Hexagonal Zr2Br3Cl3 from first principles

The starting structure is that of ZrCl3 (P6_3/mcm), with half of the Cl replaced by Br in one ordered arrangement.

The geometry is from PBE+D3(BJ) (GPAW, 550 eV cutoff) under symmetry constraints.

Computing times, on virtual CPUs of a shared server
Method | k-points | One run
PBE+D3(BJ) (GPAW) | 7×7×7 | 3.2 min on 2 CPUs
One run is the wall time to compute the 8-atom cell from scratch, at fixed geometry with those k-points, plus any analysis of its bands, orbitals and charges, which differs between methods.

The density of states is a broadened average over interpolated bands, and can be 20% or more from the value at the Fermi level itself. The orbitals' densities at the program's own Fermi level add up to more than the PBE+D3(BJ) density of states. Two such values in three are over 10% too low, and some by half. The formation energy's elemental references include the Br2 molecule.

Hexagonal, P-62m (No. 189), with a = 6.572 Å, c = 6.098 Å
Cl 3g (0, 0.6868, 1/2)
Br 3f (0, 0.3338, 0)
Zr 2e (0, 0, 0.256)

Method | Formation energy (eV/atom) | Volume per atom (Å³) | Density of states within 0.4 eV of E_F (states/eV per atom)
PBE+D3(BJ) | −1.762 | 28.52 | 0.30

It has no band gap in PBE+D3(BJ), and the states at the Fermi level are mainly Zr d.